Relaxed structures: PtNiCu2

One point defect at a time was put into PtNiCu2: Cu vacancy; Ni-on-Cu antisite. The perfect cell has 32 atoms. Its lattice was held, and the atoms relaxed.

A neutral Cu vacancy in PtNiCu2 (I4/mmm), 32-atom cell, spin-polarized, relaxed in PBEsol:
{"group": "P-4m2", "cell": {"a": 7.263, "c": 7.335}, "sites": [["Cu", "1a", 0, 0, 0], ["Cu", "1c", 0.5, 0.5, 0.5], ["Cu", "1d", 0, 0, 0.5], ["Cu", "2g", 0, 0.5, 0.5045], ["Cu", "2g", 0, 0.5, 0.9989], ["Cu", "4h", 0.2523, 0.2523, 0], ["Cu", "4i", 0.2508, 0.2508, 0.5], ["Ni", "4j", 0, 0.2525, 0.7516], ["Ni", "4k", 0.2491, 0.5, 0.2494], ["Pt", "4j", 0, 0.2499, 0.2498], ["Pt", "4k", 0.2576, 0.5, 0.755]]}

A neutral Ni-on-Cu antisite in PtNiCu2 (I4/mmm), 32-atom cell, spin-polarized, relaxed in PBEsol:
{"group": "P-4m2", "cell": {"a": 7.263, "c": 7.335}, "sites": [["Cu", "1a", 0, 0, 0], ["Cu", "1c", 0.5, 0.5, 0.5], ["Cu", "1d", 0, 0, 0.5], ["Cu", "2g", 0, 0.5, 0.0002], ["Cu", "2g", 0, 0.5, 0.5004], ["Cu", "4h", 0.2499, 0.2499, 0], ["Cu", "4i", 0.2508, 0.2508, 0.5], ["Ni", "1b", 0.5, 0.5, 0], ["Ni", "4j", 0, 0.2508, 0.7491], ["Ni", "4k", 0.2508, 0.5, 0.2474], ["Pt", "4j", 0, 0.2499, 0.2506], ["Pt", "4k", 0.2511, 0.5, 0.7517]]}

A neutral Ni-on-Cu antisite in PtNiCu2 (I4/mmm), 32-atom cell, spin-polarized, relaxed in r2SCAN:
{"group": "P-4m2", "cell": {"a": 7.288, "c": 7.378}, "sites": [["Cu", "1a", 0, 0, 0], ["Cu", "1c", 0.5, 0.5, 0.5], ["Cu", "1d", 0, 0, 0.5], ["Cu", "2g", 0, 0.5, 0.5005], ["Cu", "2g", 0, 0.5, 0.9999], ["Cu", "4h", 0.2487, 0.2487, 0], ["Cu", "4i", 0.2508, 0.2508, 0.5], ["Ni", "1b", 0.5, 0.5, 0], ["Ni", "4j", 0, 0.2496, 0.7488], ["Ni", "4k", 0.2527, 0.5, 0.246], ["Pt", "4j", 0, 0.2508, 0.251], ["Pt", "4k", 0.2504, 0.5, 0.7519]]}
